Relaxed structures: InPO3

A uniaxial stress strained InPO3 along [11-20]. Positive strain is tensile. The atoms and the rest of the lattice relaxed, so that the only stress is the imposed one.

InPO3 (R3m), -1.5% uniaxial strain along [11-20], relaxed in rev-vdW-DF2 (VASP):
{"group": "Cm", "cell": {"a": 5.525, "b": 5.428, "c": 3.945, "beta": 90.63}, "sites": [["In", "2a", 0.0001, 0, 0.9859], ["O", "2a", 0.4029, 0, 0.1299], ["O", "4b", 0.1404, 0.2639, 0.5995], ["P", "2a", 0.1175, 0.5, 0.3837]]}

InPO3 (R3m), -0.75% uniaxial strain along [11-20], relaxed in rev-vdW-DF2 (VASP):
{"group": "Cm", "cell": {"a": 5.535, "b": 5.469, "c": 3.922, "beta": 90.49}, "sites": [["In", "2a", 0.0043, 0, 0.9917], ["O", "2a", 0.4032, 0, 0.128], ["O", "4b", 0.1385, 0.2643, 0.5977], ["P", "2a", 0.117, 0.5, 0.3836]]}

InPO3 (R3m), +0.75% uniaxial strain along [11-20], relaxed in rev-vdW-DF2 (VASP):
{"group": "Cm", "cell": {"a": 5.539, "b": 5.552, "c": 3.893, "beta": 90.33}, "sites": [["In", "2a", 0.0079, 0, 0.9949], ["O", "2a", 0.4027, 0, 0.1272], ["O", "4b", 0.1374, 0.2664, 0.5965], ["P", "2a", 0.116, 0.5, 0.3835]]}

InPO3 (R3m), +1.5% uniaxial strain along [11-20], relaxed in rev-vdW-DF2 (VASP):
{"group": "Cm", "cell": {"a": 5.539, "b": 5.593, "c": 3.881, "beta": 90.29}, "sites": [["In", "2a", 0.0089, 0, 0.9953], ["O", "2a", 0.4023, 0, 0.1271], ["O", "4b", 0.1373, 0.2677, 0.5963], ["P", "2a", 0.1156, 0.5, 0.3836]]}

InPO3 (R3m), +1.5% uniaxial strain along [11-20], other dimensions held, relaxed in rev-vdW-DF2 (VASP):
{"group": "Cm", "cell": {"a": 5.538, "b": 5.593, "c": 3.906, "beta": 90.4}, "sites": [["In", "2a", 0.007, 0, 0.9913], ["O", "2a", 0.4022, 0, 0.1287], ["O", "4b", 0.1384, 0.2683, 0.5971], ["P", "2a", 0.1154, 0.5, 0.3844]]}
